Relaxed structures: BaAgO2

The amount of Au in BaAgO2 was varied, by putting it in place of one Ag atom (site 1 of 2) in cells of 32 and 16 atoms. In each cell the atoms and the lattice relaxed.

BaAgO2 (P4/mmm), relaxed in r2SCAN (our DFT code):
{"group": "P4/mmm", "cell": {"a": 4.275, "c": 3.663}, "sites": [["Ag", "1a", 0, 0, 0], ["Ba", "1d", 0.5, 0.5, 0.5], ["O", "2f", 0, 0.5, 0]]}

BaAgO2 (P4/mmm), relaxed in BLYP (VASP):
{"group": "P4/mmm", "cell": {"a": 4.38, "c": 3.771}, "sites": [["Ag", "1a", 0, 0, 0], ["Ba", "1d", 0.5, 0.5, 0.5], ["O", "2f", 0, 0.5, 0]]}

BaAgO2 (P4/mmm), relaxed in TM (VASP):
{"group": "P4/mmm", "cell": {"a": 4.282, "c": 3.615}, "sites": [["Ag", "1a", 0, 0, 0], ["Ba", "1d", 0.5, 0.5, 0.5], ["O", "2f", 0, 0.5, 0]]}

BaAgO2 (P4/mmm), relaxed in LAK (VASP):
{"group": "P4/mmm", "cell": {"a": 4.349, "c": 3.702}, "sites": [["Ag", "1a", 0, 0, 0], ["Ba", "1d", 0.5, 0.5, 0.5], ["O", "2f", 0, 0.5, 0]]}

BaAgO2 (P4/mmm), relaxed in HSE06 (VASP):
{"group": "P4/mmm", "cell": {"a": 4.274, "c": 3.657}, "sites": [["Ag", "1a", 0, 0, 0], ["Ba", "1d", 0.5, 0.5, 0.5], ["O", "2f", 0, 0.5, 0]]}

Au substituting for Ag (site 1 of 2) in BaAgO2 (P4/mmm), 12.5% Au, relaxed in r2SCAN (our DFT code):
{"group": "I4/mmm", "cell": {"a": 8.57, "c": 14.637}, "sites": [["Ag", "2b", 0, 0, 0.5], ["Ag", "4c", 0, 0.5, 0], ["Ag", "4d", 0, 0.5, 0.25], ["Ag", "4e", 0, 0, 0.2494], ["Au", "2a", 0, 0, 0], ["Ba", "16m", 0.2495, 0.2495, 0.3751], ["O", "8i", 0, 0.2369, 0], ["O", "8j", 0, 0.2415, 0.5], ["O", "16n", 0, 0.2556, 0.25]]}

Au substituting for Ag (site 1 of 2) in BaAgO2 (P4/mmm), 12.5% Au, relaxed in PBEsol (our DFT code):
{"group": "I4/mmm", "cell": {"a": 8.484, "c": 14.512}, "sites": [["Ag", "2b", 0, 0, 0.5], ["Ag", "4c", 0, 0.5, 0], ["Ag", "4d", 0, 0.5, 0.25], ["Ag", "4e", 0, 0, 0.2494], ["Au", "2a", 0, 0, 0], ["Ba", "16m", 0.2494, 0.2494, 0.3754], ["O", "8i", 0, 0.2397, 0], ["O", "8j", 0, 0.2452, 0.5], ["O", "16n", 0, 0.2533, 0.25]]}

Au substituting for Ag (site 1 of 2) in BaAgO2 (P4/mmm), 12.5% Au, relaxed in TM (VASP):
{"group": "I4/mmm", "cell": {"a": 8.576, "c": 14.465}, "sites": [["Ag", "2b", 0, 0, 0.5], ["Ag", "4c", 0, 0.5, 0], ["Ag", "4d", 0, 0.5, 0.25], ["Ag", "4e", 0, 0, 0.2495], ["Au", "2a", 0, 0, 0], ["Ba", "16m", 0.2495, 0.2495, 0.3754], ["O", "8i", 0, 0.2391, 0], ["O", "8j", 0, 0.2446, 0.5], ["O", "16n", 0, 0.2537, 0.25]]}

Au substituting for Ag (site 1 of 2) in BaAgO2 (P4/mmm), 25% Au, relaxed in r2SCAN (our DFT code):
{"group": "I4/mmm", "cell": {"a": 8.578, "c": 7.325}, "sites": [["Ag", "2b", 0, 0, 0.5], ["Ag", "4c", 0, 0.5, 0], ["Au", "2a", 0, 0, 0], ["Ba", "8f", 0.25, 0.25, 0.25], ["O", "8i", 0, 0.2376, 0], ["O", "8j", 0, 0.2432, 0.5]]}

Au substituting for Ag (site 1 of 2) in BaAgO2 (P4/mmm), 25% Au, relaxed in PBEsol (our DFT code):
{"group": "I4/mmm", "cell": {"a": 8.49, "c": 7.26}, "sites": [["Ag", "2b", 0, 0, 0.5], ["Ag", "4c", 0, 0.5, 0], ["Au", "2a", 0, 0, 0], ["Ba", "8f", 0.25, 0.25, 0.25], ["O", "8i", 0, 0.2403, 0], ["O", "8j", 0, 0.2468, 0.5]]}

Au substituting for Ag (site 1 of 2) in BaAgO2 (P4/mmm), 25% Au, relaxed in BLYP (VASP):
{"group": "I4/mmm", "cell": {"a": 8.778, "c": 7.554}, "sites": [["Ag", "2b", 0, 0, 0.5], ["Ag", "4c", 0, 0.5, 0], ["Au", "2a", 0, 0, 0], ["Ba", "8f", 0.25, 0.25, 0.25], ["O", "8i", 0, 0.2395, 0], ["O", "8j", 0, 0.2466, 0.5]]}

Au substituting for Ag (site 1 of 2) in BaAgO2 (P4/mmm), 25% Au, relaxed in TM (VASP):
{"group": "I4/mmm", "cell": {"a": 8.584, "c": 7.236}, "sites": [["Ag", "2b", 0, 0, 0.5], ["Ag", "4c", 0, 0.5, 0], ["Au", "2a", 0, 0, 0], ["Ba", "8f", 0.25, 0.25, 0.25], ["O", "8i", 0, 0.2398, 0], ["O", "8j", 0, 0.2465, 0.5]]}

Au substituting for Ag (site 1 of 2) in BaAgO2 (P4/mmm), 25% Au, relaxed in LAK (VASP):
{"group": "I4/mmm", "cell": {"a": 8.721, "c": 7.41}, "sites": [["Ag", "2b", 0, 0, 0.5], ["Ag", "4c", 0, 0.5, 0], ["Au", "2a", 0, 0, 0], ["Ba", "8f", 0.25, 0.25, 0.25], ["O", "8i", 0, 0.2365, 0], ["O", "8j", 0, 0.2428, 0.5]]}

Au substituting for Ag (site 1 of 2) in BaAgO2 (P4/mmm), 25% Au, relaxed in HSE06 (VASP):
{"group": "I4/mmm", "cell": {"a": 8.608, "c": 7.294}, "sites": [["Ag", "2b", 0, 0, 0.5], ["Ag", "4c", 0, 0.5, 0], ["Au", "2a", 0, 0, 0], ["Ba", "8f", 0.25, 0.25, 0.25], ["O", "8i", 0, 0.233, 0], ["O", "8j", 0, 0.2345, 0.5]]}
